Relaxed structures: NaNiAsO4

In NaNiAsO4, one As atom in 6 was replaced by Mo or Sn. All runs used one cell of 42 atoms, in which the atoms and the lattice relaxed.

NaNiAsO4 (R-3), spin-polarized, relaxed in HSE06:
{"group": "R-3", "cell": {"a": 4.961, "c": 26.446}, "sites": [["As", "6c", 0, 0, 0.066], ["Na", "6c", 0, 0, 0.2122], ["Ni", "6c", 0, 0, 0.3357], ["O", "6c", 0, 0, 0.1284], ["O", "18f", 0.0027, 0.3459, 0.6212]]}

NaNiAsO4 (R-3), spin-polarized, relaxed in PBEsol:
{"group": "R-3", "cell": {"a": 4.932, "c": 26.426}, "sites": [["As", "6c", 0, 0, 0.0655], ["Na", "6c", 0, 0, 0.2126], ["Ni", "6c", 0, 0, 0.3354], ["O", "6c", 0, 0, 0.1285], ["O", "18f", 0.0036, 0.6755, 0.712]]}

NaNiAsO4 (R-3), spin-polarized, relaxed in r2SCAN+rVV10:
{"group": "R-3", "cell": {"a": 4.921, "c": 26.32}, "sites": [["As", "6c", 0, 0, 0.0664], ["Na", "6c", 0, 0, 0.2129], ["Ni", "6c", 0, 0, 0.3355], ["O", "6c", 0, 0, 0.1292], ["O", "18f", 0.0015, 0.6587, 0.3792]]}

NaNiAsO4 (R-3), spin-polarized, relaxed in HISS:
{"group": "R-3", "cell": {"a": 4.94, "c": 26.347}, "sites": [["As", "6c", 0, 0, 0.0661], ["Na", "6c", 0, 0, 0.212], ["Ni", "6c", 0, 0, 0.3357], ["O", "6c", 0, 0, 0.1282], ["O", "18f", 0.0049, 0.6567, 0.6214]]}

Mo substituting for As in NaNiAsO4 (R-3), 1 in 6, spin-polarized, relaxed in HSE06:
42
Lattice="0.008 8.6554 -0.0174 7.506 4.3346 -0.0151 -2.4945 -1.427 -8.7875" pbc="T T T"
Ni 5.01 5.79 -8.719
Ni 2.513 10.089 -8.689
O 0.856 4.299 -7.672
O -1.716 5.803 -7.718
O -1.653 -0.06 -7.56
O 3.39 2.931 -7.561
O -1.604 2.961 -7.602
O 3.291 5.809 -7.591
O 0.899 7.256 -7.624
O 0.776 1.494 -7.487
O 3.369 8.597 -7.53
As 0.01 2.951 -7.052
As 5.028 11.529 -7.092
As 2.505 7.213 -7.04
Na -0.031 8.439 -5.703
Na 2.226 4.549 -5.565
Na 5.331 8.822 -5.587
O -0.019 3.203 -5.414
O 2.362 7.096 -5.393
O 5.189 11.392 -5.45
O 0.11 0.349 -3.539
O 2.552 4.133 -3.378
O 4.858 8.754 -3.382
Na 4.509 2.621 -3.308
Na 0.191 2.863 -3.222
Na 2.801 7.328 -3.239
Mo -0.01 8.645 -1.857
As 2.516 4.302 -1.726
As 5.009 8.678 -1.731
O 1.727 5.749 -1.289
O 6.596 11.514 -1.252
O 4.127 4.267 -1.172
O 4.194 7.264 -1.232
O 1.736 8.643 -1.221
O 6.637 8.62 -1.249
O 1.66 2.944 -1.147
O 6.711 5.826 -1.117
O 4.237 10.081 -1.14
Ni 5.011 5.775 -0.068
Ni 2.507 10.083 -0.052
Ni 7.49 10.081 -0.093
Ni 2.524 7.215 -0.021

Mo substituting for As in NaNiAsO4 (R-3), 1 in 6, spin-polarized, relaxed in PBEsol:
42
Lattice="0.0013 8.6026 0.0038 7.4495 4.3024 0.0051 -2.487 -1.4381 -8.8299" pbc="T T T"
Ni 0.017 5.748 -8.763
Ni 4.95 5.744 -8.759
Ni 2.476 10.003 -8.741
O -1.641 -0.041 -7.653
O 3.307 2.897 -7.656
O -1.693 5.721 -7.655
O 0.777 1.427 -7.585
O -1.648 2.908 -7.616
O 0.863 4.282 -7.635
O 3.278 5.711 -7.624
O 0.845 7.202 -7.595
O 3.342 8.57 -7.578
As -0.002 2.888 -7.069
As 2.495 7.15 -7.064
As 4.95 11.458 -7.102
Na -0.038 -0.018 -5.765
Na 2.446 4.331 -5.642
Na 5.025 8.592 -5.639
O -0.017 2.959 -5.396
O 2.506 7.091 -5.398
O 4.95 11.45 -5.434
O 0.01 8.594 -3.542
O 2.496 4.279 -3.365
O 4.952 8.637 -3.373
Na 4.629 2.708 -3.248
Na 0.051 3.187 -3.207
Na 2.746 6.989 -3.212
Mo -0.001 8.596 -1.801
As 2.489 4.3 -1.683
As 4.967 8.612 -1.699
O 1.62 2.886 -1.176
O 4.146 4.252 -1.177
O 1.693 5.761 -1.192
O 6.635 5.798 -1.192
O 4.118 7.19 -1.191
O 1.703 8.569 -1.183
O 6.619 8.58 -1.183
O 4.164 10.051 -1.164
O 6.564 11.445 -1.176
Ni 4.973 5.75 -0.044
Ni 2.497 10.023 -0.026
Ni 7.433 10.033 -0.024

Mo substituting for As in NaNiAsO4 (R-3), 1 in 6, spin-polarized, relaxed in r2SCAN:
42
Lattice="0.0132 8.6129 -0.0143 7.4789 4.3179 -0.0073 -2.4928 -1.4247 -8.7789" pbc="T T T"
Ni 4.991 5.764 -8.701
Ni 2.502 10.034 -8.679
O -1.71 5.77 -7.719
O -1.642 -0.046 -7.55
O -1.622 2.947 -7.579
O 0.849 4.297 -7.641
O 0.882 7.222 -7.623
O 0.766 1.474 -7.476
O 3.35 2.916 -7.526
O 3.288 5.763 -7.549
O 3.363 8.571 -7.52
As 5.008 11.481 -7.066
As 0 2.935 -7.027
As 2.491 7.18 -7.022
Na -0.005 8.432 -5.717
Na 2.249 4.459 -5.593
Na 5.245 8.771 -5.604
O -0.017 3.17 -5.383
O 2.338 7.103 -5.371
O 5.167 11.336 -5.42
O -0.024 0.353 -3.549
O 2.59 4.231 -3.385
O 4.902 8.642 -3.389
Na 4.606 2.693 -3.244
Na 0.059 2.907 -3.186
Na 2.872 7.077 -3.236
Mo 0.004 8.608 -1.853
As 2.509 4.295 -1.723
As 4.993 8.624 -1.729
O 1.707 5.743 -1.265
O 6.558 11.455 -1.262
O 1.64 2.918 -1.191
O 4.128 4.249 -1.157
O 4.177 7.203 -1.217
O 1.751 8.607 -1.247
O 6.628 8.573 -1.229
O 4.217 10.045 -1.168
O 6.686 5.788 -1.078
Ni 2.508 10.039 -0.059
Ni 7.461 10.036 -0.079
Ni 4.999 5.744 -0.042
Ni 2.521 7.184 -0.013

Mo substituting for As in NaNiAsO4 (R-3), 1 in 6, spin-polarized, relaxed in r2SCAN+rVV10:
42
Lattice="0.0149 8.5721 -0.0173 7.4509 4.2989 -0.0068 -2.4858 -1.4153 -8.7419" pbc="T T T"
Ni 4.972 5.742 -8.662
Ni 2.494 9.991 -8.646
O -1.703 5.749 -7.696
O 0.839 4.287 -7.603
O 0.876 7.194 -7.606
O -1.631 -0.035 -7.516
O -1.626 2.936 -7.543
O 3.326 2.906 -7.468
O 3.281 5.735 -7.494
O 3.353 8.541 -7.483
O 0.759 1.462 -7.448
As -0.004 2.921 -6.993
As 2.477 7.154 -6.986
As 4.991 11.436 -7.03
Na 0.007 8.388 -5.696
Na 2.239 4.42 -5.575
Na 5.217 8.742 -5.592
O 5.169 11.28 -5.387
O -0.014 3.154 -5.349
O 2.294 7.095 -5.338
O -0.109 0.372 -3.545
O 2.624 4.258 -3.385
O 4.918 8.552 -3.39
Na 4.65 2.742 -3.208
Na -0.026 2.893 -3.166
Na 2.908 6.975 -3.236
Mo 0.008 8.566 -1.86
As 2.502 4.279 -1.726
As 4.974 8.576 -1.729
O 1.693 5.721 -1.264
O 1.76 8.568 -1.277
O 6.525 11.4 -1.261
O 1.627 2.9 -1.213
O 4.165 7.158 -1.208
O 6.606 8.53 -1.217
O 4.2 10.003 -1.19
O 4.114 4.23 -1.144
O 6.659 5.752 -1.056
Ni 2.502 9.996 -0.074
Ni 7.433 9.992 -0.084
Ni 4.983 5.714 -0.025
Ni 2.512 7.152 -0.019

Mo substituting for As in NaNiAsO4 (R-3), 1 in 6, spin-polarized, relaxed in HISS:
42
Lattice="0.0064 8.6193 -0.0174 7.4742 4.3152 -0.0167 -2.4821 -1.4206 -8.758" pbc="T T T"
Ni 4.989 5.766 -8.693
Ni 2.501 10.048 -8.664
O -1.712 5.787 -7.688
O -1.585 2.946 -7.583
O 0.848 4.269 -7.649
O 3.272 5.794 -7.575
O 0.907 7.227 -7.595
O -1.651 -0.07 -7.542
O 0.767 1.496 -7.474
O 3.389 2.917 -7.547
O 3.348 8.553 -7.513
As 5.006 11.479 -7.069
As 0.01 2.936 -7.029
As 2.498 7.183 -7.014
Na -0.037 8.414 -5.688
Na 5.301 8.776 -5.561
Na 2.225 4.53 -5.54
O -0.019 3.176 -5.403
O 2.375 7.065 -5.38
O 5.157 11.353 -5.437
O 0.135 0.348 -3.533
O 2.532 4.111 -3.36
O 4.843 8.722 -3.363
Na 4.478 2.592 -3.307
Na 0.192 2.851 -3.219
Na 2.783 7.317 -3.229
Mo -0.012 8.606 -1.86
As 2.503 4.282 -1.722
As 4.987 8.642 -1.723
O 1.726 5.713 -1.275
O 4.097 4.25 -1.165
O 4.179 7.246 -1.221
O 1.724 8.603 -1.211
O 6.597 8.586 -1.234
O 6.57 11.466 -1.241
O 1.658 2.94 -1.134
O 6.678 5.799 -1.127
O 4.221 10.028 -1.13
Ni -0.014 5.724 -0.075
Ni 4.99 5.751 -0.069
Ni 2.513 7.185 -0.017
Ni 2.494 10.042 -0.05

Sn substituting for As in NaNiAsO4 (R-3), 1 in 6, spin-polarized, relaxed in HSE06:
42
Lattice="-0.0187 8.694 0.0232 7.449 4.3309 0.0147 -2.4868 -1.4673 -8.8159" pbc="T T T"
Ni 4.942 5.774 -8.754
Ni 2.467 10.107 -8.78
Ni 0.002 5.812 -8.677
Ni 4.962 8.642 -8.726
O 3.325 2.851 -7.879
O 0.866 1.48 -7.724
O -1.709 -0.106 -7.606
O 3.228 5.782 -7.621
O -1.565 2.882 -7.53
O 0.881 4.28 -7.546
O -1.735 5.786 -7.483
O 0.858 7.275 -7.451
O 3.29 8.615 -7.526
As 4.881 2.838 -7.103
As 0.071 2.875 -7.054
As 2.495 7.192 -7.002
Na 0.045 0.168 -5.64
O 4.545 2.915 -5.491
Na 2.646 4.391 -5.508
Na 4.728 8.543 -5.492
O 0.139 2.674 -5.414
O 2.706 7.137 -5.363
O -0.062 8.104 -3.576
Na 5.361 11.292 -3.426
O 2.201 4.51 -3.33
O 5.13 8.918 -3.299
Na -0.014 3.33 -3.23
Na 2.06 7.017 -3.238
Sn -0.06 0.029 -1.805
As 2.444 4.373 -1.699
As 4.992 8.765 -1.654
O 4.097 4.327 -1.265
O 6.556 6.032 -1.297
O 1.648 2.964 -1.171
O 4.106 7.4 -1.19
O 1.725 8.649 -1.071
O 6.593 8.707 -1.083
O 1.719 5.778 -1.043
O 4.186 10.173 -1.043
O 6.415 11.449 -1
Ni 4.938 5.864 -0.14
Ni 2.444 10.124 0

Sn substituting for As in NaNiAsO4 (R-3), 1 in 6, spin-polarized, relaxed in PBEsol:
42
Lattice="0.0003 8.6372 0.0163 7.442 4.3189 0.0021 -2.4737 -1.4562 -8.802" pbc="T T T"
Ni 2.464 1.428 -8.751
Ni 4.962 8.636 -8.755
Ni 0.035 5.768 -8.677
O 3.305 2.907 -7.751
O -1.649 -0.035 -7.713
O 0.794 1.439 -7.662
O 3.256 5.733 -7.668
O -1.658 2.898 -7.628
O 0.877 4.28 -7.528
O -1.677 5.735 -7.52
O 3.32 8.617 -7.51
O 0.841 7.233 -7.444
As -0.006 2.876 -7.066
As 4.93 2.879 -7.128
As 2.515 7.162 -7.021
Na -0.171 0.169 -5.633
O 4.807 3.09 -5.48
Na 2.787 4.452 -5.526
Na 4.889 8.243 -5.493
O -0.142 2.721 -5.405
O 2.782 7.013 -5.378
O 0.044 8.089 -3.568
Na 5.474 11.175 -3.403
O 2.221 4.487 -3.347
Na 2.128 7.01 -3.254
O 5.126 8.814 -3.318
Na 0.005 3.306 -3.218
Sn -0.028 0.019 -1.759
As 2.455 4.35 -1.697
As 4.96 8.682 -1.655
O 6.518 6.026 -1.285
O 1.628 2.906 -1.2
O 4.125 4.304 -1.238
O 4.082 7.267 -1.198
O 1.694 5.792 -1.059
O 1.836 8.618 -1.056
O 6.613 8.674 -1.09
O 4.134 10.104 -1.062
O 6.466 11.358 -1.001
Ni 4.934 5.809 -0.113
Ni 2.468 1.434 -0.022
Ni 7.411 7.217 0.002

Sn substituting for As in NaNiAsO4 (R-3), 1 in 6, spin-polarized, relaxed in r2SCAN:
42
Lattice="-0.0099 8.6621 0.0205 7.4318 4.3225 0.0115 -2.4787 -1.4618 -8.7877" pbc="T T T"
Ni 4.933 5.768 -8.746
Ni 4.952 8.632 -8.718
Ni 2.461 10.078 -8.739
Ni 0.014 5.788 -8.646
O 3.309 2.876 -7.809
O 0.834 1.462 -7.673
O -1.681 -0.078 -7.609
O 3.231 5.758 -7.617
O -1.597 2.889 -7.531
O 0.882 4.276 -7.505
O -1.711 5.761 -7.457
O 3.295 8.607 -7.493
O 0.849 7.253 -7.42
As 4.887 2.854 -7.073
As 0.042 2.873 -7.023
As 2.499 7.172 -6.978
Na -0.042 0.155 -5.647
Na 2.67 4.422 -5.521
Na 4.812 8.428 -5.508
O 0.038 2.686 -5.375
O 4.611 2.982 -5.45
O 2.738 7.075 -5.341
O -0.022 8.057 -3.586
Na 5.346 11.246 -3.373
O 2.213 4.497 -3.341
O 5.104 8.861 -3.315
Na -0.006 3.318 -3.201
Na 2.123 7.021 -3.209
Sn -0.051 0.027 -1.81
As 2.447 4.358 -1.706
As 4.969 8.718 -1.665
O 4.108 4.311 -1.262
O 6.53 6.027 -1.303
O 1.639 2.939 -1.187
O 4.086 7.337 -1.197
O 1.76 8.624 -1.072
O 6.587 8.686 -1.098
O 4.156 10.131 -1.058
O 1.714 5.774 -1.048
O 6.427 11.403 -1.002
Ni 4.93 5.837 -0.13
Ni 2.456 1.428 -0.021

Sn substituting for As in NaNiAsO4 (R-3), 1 in 6, spin-polarized, relaxed in r2SCAN+rVV10:
42
Lattice="-0.0097 8.6284 0.0223 7.4001 4.3058 0.0117 -2.4675 -1.458 -8.7455" pbc="T T T"
Ni 4.914 5.742 -8.699
Ni 4.935 8.597 -8.672
Ni 2.451 10.036 -8.7
Ni 0.016 5.763 -8.599
O 3.294 2.864 -7.777
O -1.671 -0.076 -7.556
O 0.835 1.452 -7.638
O 3.219 5.731 -7.576
O -1.594 2.874 -7.481
O 0.886 4.261 -7.461
O 3.282 8.581 -7.456
O -1.697 5.73 -7.406
O 0.841 7.224 -7.377
As 4.864 2.839 -7.028
As 0.046 2.859 -6.98
As 2.491 7.145 -6.935
Na -0.025 0.151 -5.626
Na 2.633 4.387 -5.507
Na 4.784 8.44 -5.492
O 4.566 2.951 -5.408
O 0.063 2.665 -5.334
O 2.735 7.057 -5.3
O -0.022 8.005 -3.58
O 2.198 4.48 -3.338
O 5.089 8.826 -3.312
Na 5.298 11.213 -3.334
Na -0.012 3.311 -3.183
Na 2.134 7 -3.176
Sn -0.053 0.03 -1.815
As 2.438 4.337 -1.705
As 4.949 8.682 -1.663
O 4.101 4.29 -1.27
O 6.5 6.013 -1.308
O 1.631 2.919 -1.184
O 4.062 7.303 -1.2
O 1.752 8.588 -1.069
O 6.564 8.652 -1.091
O 4.134 10.095 -1.062
O 1.71 5.75 -1.04
O 6.401 11.357 -1.002
Ni 4.908 5.814 -0.133
Ni 2.445 1.422 -0.019

Sn substituting for As in NaNiAsO4 (R-3), 1 in 6, spin-polarized, relaxed in HISS:
42
Lattice="-0.0174 8.6539 0.0394 7.4146 4.3119 0.0151 -2.4662 -1.4774 -8.8084" pbc="T T T"
Ni -2.452 4.266 -8.723
Ni 4.936 5.725 -8.712
Ni 0.019 5.767 -8.682
O 3.333 2.812 -7.879
O 0.887 1.459 -7.737
O -1.697 -0.14 -7.561
O 0.886 4.231 -7.575
O -1.515 2.834 -7.515
O -1.708 5.746 -7.508
O 3.228 5.752 -7.549
O 0.881 7.222 -7.472
O 3.288 8.557 -7.539
As 0.103 2.838 -7.057
As 4.854 11.44 -7.064
As 2.494 7.16 -6.983
Na 0.231 0.136 -5.621
O 4.504 2.732 -5.505
Na 2.52 4.123 -5.496
O 0.287 2.663 -5.433
Na 4.484 8.785 -5.4
O 2.61 7.251 -5.349
O -0.076 8.095 -3.552
Na 5.332 11.275 -3.402
O 2.202 4.46 -3.321
O 5.125 8.89 -3.262
Na -0.051 3.308 -3.249
Na 2.013 6.932 -3.249
Sn -0.057 0.032 -1.804
As 2.435 4.342 -1.697
As 4.979 8.733 -1.63
O 4.072 4.306 -1.26
O 6.54 5.992 -1.257
O 4.109 7.379 -1.165
O 1.647 2.957 -1.148
O 1.717 5.737 -1.053
O 1.709 8.619 -1.053
O 6.559 8.659 -1.048
O 4.182 10.127 -1.025
O 6.391 11.409 -0.986
Ni 4.925 5.84 -0.123
Ni 2.439 10.077 0.021
Ni 4.939 11.523 0.039
